Li2CdSiS3Te (Cm)

This crystal was modelled from Cu2CdSiS3Te (Cm) by replacing Cu by Li.

How was it computed?
Structure relaxed by HSE06 in the program VASP. Relaxed separately: r2SCAN (VASP) and the machine-learned potential PET-MAD-S 1.6.

Computing times, on virtual CPUs of a shared AMD EPYC server
Method | k-points | One run
HSE06 (VASP) | 3×3×3 | 3.6 min on 8 CPUs
r2SCAN (VASP) | 5×5×5 | 3 min on 4 CPUs
MVS (VASP) | 5×5×5 | 5 min on 2 CPUs
B3LYP (VASP) | 3×3×3 | 58 s on 16 CPUs
PET-MAD-S 1.6 | n/a | under 1 s on 1 CPU
One run is the wall time to compute the 8-atom cell from scratch, at fixed geometry with those k-points, plus any analysis of its bands, orbitals and charges, which differs between methods. Semilocal runs correct the energies, forces and stresses of HSE06 (VASP) for a coarse k-mesh, and a single run's time leaves them out.

Spin-orbit coupling is left out of the properties listed below, though the crystal holds Te. The formation energy's elemental references include the S8 molecule. The HSE06 k-mesh is coarse, which can put its gap about 0.05 eV off.

Where are the atoms?
The crystal is monoclinic (Cm). Its primitive cell in extended XYZ format, in Å:
8
Lattice="4.0627 -3.9519 0.0077 4.0627 3.9519 0.0077 -3.8819 0 5.6478" pbc="T T T"
Si 6.038 0 2.608
S 4.377 0 3.937
S 2.046 2.253 1.304
S 2.046 -2.253 1.304
Li 0.213 -2.218 5.652
Li 0.213 2.218 5.652
Cd 2.174 0 2.649
Te -0.161 0 4.183

Li has 3 S at 2.43 to 2.46 and 1 Te at 2.69 Å; Cd has 3 S at 2.55 to 2.63 and 1 Te at 2.79 Å; Si has 3 S at 2.13 to 2.14 and 1 Te at 2.50 Å.

What does the calculation predict?
Property | HSE06 | r2SCAN | PET-MAD-S 1.6
Band gap (eV) | 2.65 | 2.10 | n/a
Formation energy (eV/atom) | −0.941 | −0.996 | −1.005
Volume per atom (Å³) | 22.70 | 22.70 | 22.66
Bulk modulus (GPa) | n/a | n/a | 40
Harmonic-mean electron mass (m_e) | 0.257 | 0.263 | n/a
Harmonic-mean hole mass (m_e) | 0.98 | 1.03 | n/a

In HSE06 the gap is indirect; the conduction edge is mainly Cd s and S s.

What is known of its stability?
At 0 K, PET-MAD-S 1.6 finds no imaginary vibration in a supercell of 64 atoms.